Crystal record: NaLiB2O4 (Pc)

This crystal was modelled from LiBO2 (P21/c) by replacing 50% of the Li by Na in an ordered pattern.

VASP relaxed the cell in PBEsol, with PBE PAW potentials (Li_sv, B, O, Na_pv), a 520 eV cutoff, Gaussian smearing of 0.02 eV. That geometry also served for the hybrid HSE06 (VASP). A copy was also relaxed with the machine-learned potential SevenNet-l3i5.

Computing times, on virtual CPUs of a shared server
Method | k-points | One run
PBEsol (VASP) | 5×5×4 | not given
MS2 (GPAW) | 5×5×4 | 13 min on 8 CPUs
HSE06 (VASP) | 3×3×2 | not given
SevenNet-l3i5 | n/a | 1.1 s on 1 CPU
One run is the wall time to compute the 16-atom cell from scratch, at fixed geometry with those k-points, plus any analysis of its bands, orbitals and charges, which differs between methods.

The cell's proportions changed by 23% as it relaxed. The HSE06 k-mesh misses a band edge, which was reached by a step of 0.08 eV along the PBEsol bands.

The crystal is monoclinic (Pc). Its primitive cell in POSCAR format:
NaLiB2O4
1.0
6.7971 0 -0.3608
0 4.3855 0
-3.3967 0 5.757
Na Li B O
2 2 4 8
Direct
0.6143 0.2501 0.7459
0.6143 0.2499 0.2459
0.3882 0.7059 0.871
0.3882 0.7941 0.371
0.8834 0.6799 0.6998
0.114 0.1821 0.7566
0.114 0.3179 0.2566
0.8834 0.8201 0.1998
0.9172 0.3622 0.6895
0.0762 0.8626 0.7514
0.0762 0.6374 0.2514
0.9172 0.1378 0.1895
0.681 0.7686 0.6671
0.3256 0.2779 0.8187
0.3256 0.2221 0.3187
0.681 0.7314 0.1671

Method | Band gap (eV) | Formation energy (eV/atom) | Volume per atom (Å³) | Bulk modulus (GPa)
PBEsol | 4.85 | −2.337 | 10.39 | n/a
HSE06 | 6.75 | n/a | n/a | n/a
SevenNet-l3i5 | n/a | −2.290 | 11.25 | 36

In PBEsol the gap is indirect; the valence edge is mainly O p; the conduction edge is mainly O s and Na s.

At 0 K, SevenNet-l3i5 finds no imaginary vibration in a supercell of 64 atoms.